Crystal record: Y2PbTiO6 (R32)

This crystal was built from Sc2PbZrO6 (R32; itself made from LaAlO3 by substitution) by replacing Sc by Y, then replacing Zr by Ti.

GPAW relaxed the cell in PBEsol, with GPAW's PBE PAW data sets, plane waves to 800 eV, Gaussian smearing of 0.02 eV. That geometry also served for r2SCAN (VASP). A copy was also relaxed with the machine-learned potential MACE-MPA-0+D3(BJ).

Computing times, on virtual CPUs of a shared server
Method | k-points | One run
PBEsol (GPAW) | 5×5×5 | 3.3 min on 2 CPUs
r2SCAN (VASP) | 5×5×5 | not given
MACE-MPA-0+D3(BJ) | n/a | under 1 s on 1 CPU
One run is the wall time to compute the 10-atom cell from scratch, at fixed geometry with those k-points, plus any analysis of its bands, orbitals and charges, which differs between methods.

A machine-learned potential finds that this structure, once disturbed, distorts and gains at least 183 meV per atom. Spin-orbit coupling is left out of the properties listed below, though the crystal holds Pb.

data_Y2PbTiO6
_symmetry_space_group_name_H-M 'R32'
_symmetry_Int_Tables_number 155
_cell_length_a 5.815
_cell_length_b 5.815
_cell_length_c 14.887
_cell_angle_alpha 90
_cell_angle_beta 90
_cell_angle_gamma 120
loop_
_atom_site_label
_atom_site_fract_x
_atom_site_fract_y
_atom_site_fract_z
O1 0 0.4025 0
O2 0 0.6885 0.5
Y1 0 0 0.2521
Ti1 0 0 0.5
Pb1 0 0 0

Property | Method and value
Band gap (eV) | PBEsol gives 1.41, r2SCAN gives 1.53
Formation energy (eV/atom) | PBEsol gives −2.719, MACE-MPA-0+D3(BJ) gives −2.854
Volume per atom (Å³) | PBEsol gives 14.53, MACE-MPA-0+D3(BJ) gives 14.79
Harmonic-mean electron mass (m_e) | PBEsol gives 2.468, r2SCAN gives 2.456
Harmonic-mean hole mass (m_e) | PBEsol gives 4.22, r2SCAN gives 4.12

In PBEsol the gap is indirect; the valence edge is mainly O p; the conduction edge is mainly Ti d.

At 0 K, local-orbital optB88-vdW in the program SIESTA finds it unstable, with imaginary vibration at the zone centre (down to 282i cm⁻¹).